Relaxed structures: Ti2Mn2Ir2ZnAl

One point defect at a time was put into Ti2Mn2Ir2ZnAl: Al vacancy; Ti vacancy (site 2 of 2). The perfect cell has 32 atoms. Its lattice was held, and the atoms relaxed.

Ti2Mn2Ir2ZnAl (P-4m2), spin-polarized, relaxed in r2SCAN (doubtful):
{"group": "P-4m2", "cell": {"a": 4.292, "c": 6.23}, "sites": [["Al", "1d", 0, 0, 0.5], ["Ir", "2g", 0, 0.5, 0.7393], ["Mn", "2g", 0, 0.5, 0.2418], ["Ti", "1a", 0, 0, 0], ["Ti", "1c", 0.5, 0.5, 0.5], ["Zn", "1b", 0.5, 0.5, 0]]}

Ti2Mn2Ir2ZnAl (P-4m2), spin-polarized, relaxed in PBEsol:
{"group": "P-4m2", "cell": {"a": 4.226, "c": 5.962}, "sites": [["Al", "1d", 0, 0, 0.5], ["Ir", "2g", 0, 0.5, 0.744], ["Mn", "2g", 0, 0.5, 0.2477], ["Ti", "1a", 0, 0, 0], ["Ti", "1c", 0.5, 0.5, 0.5], ["Zn", "1b", 0.5, 0.5, 0]]}

A neutral Al vacancy in Ti2Mn2Ir2ZnAl (P-4m2), 32-atom cell, spin-polarized, relaxed in r2SCAN (doubtful):
{"group": "I-4m2", "cell": {"a": 8.584, "c": 12.46}, "sites": [["Al", "2a", 0, 0, 0], ["Al", "4f", 0, 0.5, 0.505], ["Ir", "8i", 0, 0.2481, 0.8807], ["Ir", "8i", 0, 0.2529, 0.3782], ["Mn", "8i", 0, 0.2097, 0.6087], ["Mn", "8i", 0, 0.2537, 0.1298], ["Ti", "2c", 0, 0.5, 0.25], ["Ti", "2d", 0, 0.5, 0.75], ["Ti", "4e", 0, 0, 0.2439], ["Ti", "8g", 0.2468, 0.2468, 0], ["Zn", "8h", 0.245, 0.255, 0.75]]}

A neutral Al vacancy in Ti2Mn2Ir2ZnAl (P-4m2), 32-atom cell, spin-polarized, relaxed in PBEsol:
{"group": "I-4m2", "cell": {"a": 8.451, "c": 11.924}, "sites": [["Al", "2b", 0, 0, 0.5], ["Al", "4f", 0, 0.5, 0.5033], ["Ir", "8i", 0, 0.2434, 0.8803], ["Ir", "8i", 0, 0.2523, 0.377], ["Mn", "8i", 0, 0.2269, 0.1163], ["Mn", "8i", 0, 0.2492, 0.6255], ["Ti", "2c", 0, 0.5, 0.25], ["Ti", "2d", 0, 0.5, 0.75], ["Ti", "4e", 0, 0, 0.2567], ["Ti", "8g", 0.2455, 0.2455, 0.5], ["Zn", "8h", 0.2488, 0.2512, 0.75]]}

A neutral Ti vacancy (site 2 of 2) in Ti2Mn2Ir2ZnAl (P-4m2), 32-atom cell, spin-polarized, relaxed in r2SCAN:
{"group": "I-4m2", "cell": {"a": 8.584, "c": 12.46}, "sites": [["Al", "8h", 0.2427, 0.2573, 0.75], ["Ir", "8i", 0, 0.2431, 0.3739], ["Ir", "8i", 0, 0.2534, 0.8699], ["Mn", "8i", 0, 0.2436, 0.6175], ["Mn", "8i", 0, 0.3262, 0.1602], ["Ti", "2d", 0, 0.5, 0.75], ["Ti", "4e", 0, 0, 0.2389], ["Ti", "8g", 0.2373, 0.2373, 0], ["Zn", "2a", 0, 0, 0], ["Zn", "2b", 0, 0, 0.5], ["Zn", "4f", 0, 0.5, 0.5057]]}

A neutral Ti vacancy (site 2 of 2) in Ti2Mn2Ir2ZnAl (P-4m2), 32-atom cell, spin-polarized, relaxed in PBEsol:
{"group": "I-4m2", "cell": {"a": 8.451, "c": 11.924}, "sites": [["Al", "8h", 0.2428, 0.2572, 0.75], ["Ir", "8i", 0, 0.2503, 0.8713], ["Ir", "8i", 0, 0.2526, 0.3715], ["Mn", "8i", 0, 0.2488, 0.6233], ["Mn", "8i", 0, 0.2926, 0.1438], ["Ti", "2d", 0, 0.5, 0.75], ["Ti", "4e", 0, 0, 0.2514], ["Ti", "8g", 0.2477, 0.2477, 0.5], ["Zn", "2a", 0, 0, 0], ["Zn", "2b", 0, 0, 0.5], ["Zn", "4f", 0, 0.5, 0.5067]]}
